Relaxed structures: AuSn

Films of AuSn with (11-20) faces were cut to different thicknesses. Each has the bulk's composition, and bare surfaces. The in-plane lattice was held at the bulk's, and all atoms relaxed.

AuSn (P63/mmc), relaxed in PBEsol (GPAW):
{"group": "P6_3/mmc", "cell": {"a": 4.326, "c": 5.573}, "sites": [["Au", "2a", 0, 0, 0], ["Sn", "2c", "1/3", "2/3", 0.25]]}

The (11-20) surface of AuSn (P63/mmc), 4.3 Å film, relaxed in PBEsol (GPAW) (doubtful):
8
Lattice="5.5714 0 0 0 7.4963 0 0 0 15.168" pbc="T T F"
Sn 4.179 1.872 6.164
Sn 1.393 5.624 6.164
Au 0 0 7.587
Au 2.786 0 7.587
Au 0 3.748 7.581
Au 2.786 3.748 7.581
Sn 1.393 1.876 9.004
Sn 4.179 5.62 9.004

The (11-20) surface of AuSn (P63/mmc), 6.5 Å film, relaxed in PBEsol (GPAW) (doubtful):
12
Lattice="5.5714 0 0 0 7.4963 0 0 0 17.3359" pbc="T T F"
Sn 4.179 1.261 6.495
Sn 1.393 6.235 6.495
Au 0 3.748 6.672
Au 2.786 3.748 6.672
Au 0 0 8.668
Au 2.786 0 8.668
Sn 1.393 2.389 8.668
Sn 4.179 5.108 8.668
Au 0 3.748 10.664
Au 2.786 3.748 10.664
Sn 4.179 1.261 10.841
Sn 1.393 6.235 10.841

The (11-20) surface of AuSn (P63/mmc), 8.7 Å film, relaxed in PBEsol (GPAW):
16
Lattice="5.5714 0 0 0 7.4963 0 0 0 19.5039" pbc="T T F"
Sn 4.179 1.261 6.475
Sn 1.393 6.235 6.475
Au 0 3.748 6.688
Au 2.786 3.748 6.688
Au 0 0 8.611
Au 2.786 0 8.611
Sn 1.393 2.447 8.722
Sn 4.179 5.049 8.722
Sn 4.179 1.301 10.782
Sn 1.393 6.196 10.782
Au 0 3.748 10.893
Au 2.786 3.748 10.893
Au 0 0 12.816
Au 2.786 0 12.816
Sn 1.393 2.487 13.029
Sn 4.179 5.009 13.029
